Relaxed structures: WTiO4

Biaxial strain was applied to WTiO4 in the (001) plane. Positive strain is tensile. The atoms and the rest of the lattice relaxed, so that the only stress is the imposed one.

WTiO4 (I41md), +0.8% biaxial strain in the (001) plane, relaxed in r2SCAN (VASP):
{"group": "I4_1md", "cell": {"a": 6.778, "c": 5.757}, "sites": [["O", "8b", 0, 0.2911, 0.0081], ["O", "8b", 0, 0.2947, 0.4979], ["Ti", "4a", 0, 0, 0.4907], ["W", "4a", 0, 0, 0.9974]]}

WTiO4 (I41md), +0.8% biaxial strain in the (001) plane, relaxed in PBEsol (VASP):
{"group": "I4_1md", "cell": {"a": 6.779, "c": 5.7}, "sites": [["O", "8b", 0, 0.2912, 0.0069], ["O", "8b", 0, 0.2946, 0.4977], ["Ti", "4a", 0, 0, 0.4922], ["W", "4a", 0, 0, 0.9985]]}

WTiO4 (I41md), +1.6% biaxial strain in the (001) plane, relaxed in r2SCAN (VASP):
{"group": "I4_1md", "cell": {"a": 6.832, "c": 5.708}, "sites": [["O", "8b", 0, 0.2896, 0.0081], ["O", "8b", 0, 0.2941, 0.4976], ["Ti", "4a", 0, 0, 0.4907], ["W", "4a", 0, 0, 0.9978]]}

WTiO4 (I41md), +1.6% biaxial strain in the (001) plane, relaxed in PBEsol (VASP):
{"group": "I4_1md", "cell": {"a": 6.833, "c": 5.656}, "sites": [["O", "8b", 0, 0.2901, 0.0069], ["O", "8b", 0, 0.2943, 0.4975], ["Ti", "4a", 0, 0, 0.4925], ["W", "4a", 0, 0, 0.9988]]}

WTiO4 (I41md), +2.4% biaxial strain in the (001) plane, relaxed in r2SCAN (VASP):
{"group": "I4_1md", "cell": {"a": 6.886, "c": 5.661}, "sites": [["O", "8b", 0, 0.2883, 0.0081], ["O", "8b", 0, 0.2935, 0.4973], ["Ti", "4a", 0, 0, 0.4908], ["W", "4a", 0, 0, 0.9985]]}

WTiO4 (I41md), +2.4% biaxial strain in the (001) plane, relaxed in PBEsol (VASP):
{"group": "I4_1md", "cell": {"a": 6.887, "c": 5.615}, "sites": [["O", "8b", 0, 0.2059, 0.5028], ["O", "8b", 0, 0.2108, 0.9933], ["Ti", "4a", 0, 0, 0.2572], ["W", "4a", 0, 0, 0.7507]]}

WTiO4 (I41md), +2.4% biaxial strain in the (001) plane, other dimensions held, relaxed in r2SCAN (VASP):
{"group": "I4_1md", "cell": {"a": 6.886, "c": 5.807}, "sites": [["O", "8b", 0, 0.2904, 0.01], ["O", "8b", 0, 0.2966, 0.4975], ["Ti", "4a", 0, 0, 0.4886], ["W", "4a", 0, 0, 0.9963]]}

WTiO4 (I41md), +2.4% biaxial strain in the (001) plane, other dimensions held, relaxed in PBEsol (VASP):
{"group": "I4_1md", "cell": {"a": 6.887, "c": 5.747}, "sites": [["O", "8b", 0, 0.2908, 0.0086], ["O", "8b", 0, 0.2967, 0.4973], ["Ti", "4a", 0, 0, 0.4906], ["W", "4a", 0, 0, 0.9977]]}
